Relaxed structures: Li3Ga2

Films of Li3Ga2 with (0001) faces were cut to different thicknesses. Each has the bulk's composition, and bare surfaces. The in-plane lattice was held at the bulk's, and all atoms relaxed.

The (0001) surface of Li3Ga2 (R-3m), 4.6 Å film, relaxed in PBEsol (GPAW):
5
Lattice="4.3419 0 0 -2.1709 3.7602 0 0 0 16.6793" pbc="T T F"
Li 0 2.507 6.34
Ga 0 0 7.72
Li 2.171 1.253 8.34
Ga 0 2.507 8.959
Li 0 0 10.34

The (0001) surface of Li3Ga2 (R-3m), 13.8 Å film, relaxed in PBEsol (GPAW):
15
Lattice="4.3419 0 0 -2.1709 3.7602 0 0 0 25.8752" pbc="T T F"
Ga 0 0 6.678
Li 0 2.507 7.259
Li 2.171 1.253 8.351
Li 0 0 9.42
Ga 0 2.507 10.083
Ga 2.171 1.253 11.109
Li 0 0 12.014
Li 0 2.507 12.938
Li 2.171 1.253 13.862
Ga 0 0 14.766
Ga 0 2.507 15.793
Li 2.171 1.253 16.455
Li 0 0 17.524
Li 0 2.507 18.616
Ga 2.171 1.253 19.197

The (0001) surface of Li3Ga2 (R-3m), 18.4 Å film, relaxed in PBEsol (GPAW):
20
Lattice="4.3419 0 0 -2.1709 3.7602 0 0 0 30.4732" pbc="T T F"
Ga 0 0 6.707
Li 0 2.507 7.23
Li 2.171 1.253 8.371
Li 0 0 9.423
Ga 0 2.507 10.069
Ga 2.171 1.253 11.111
Li 0 0 12.012
Li 0 2.507 12.904
Li 2.171 1.253 13.893
Ga 0 0 14.791
Ga 0 2.507 15.682
Li 2.171 1.253 16.58
Li 0 0 17.569
Li 0 2.507 18.461
Ga 2.171 1.253 19.362
Ga 0 0 20.404
Li 0 2.507 21.05
Li 2.171 1.253 22.103
Li 0 0 23.243
Ga 0 2.507 23.766
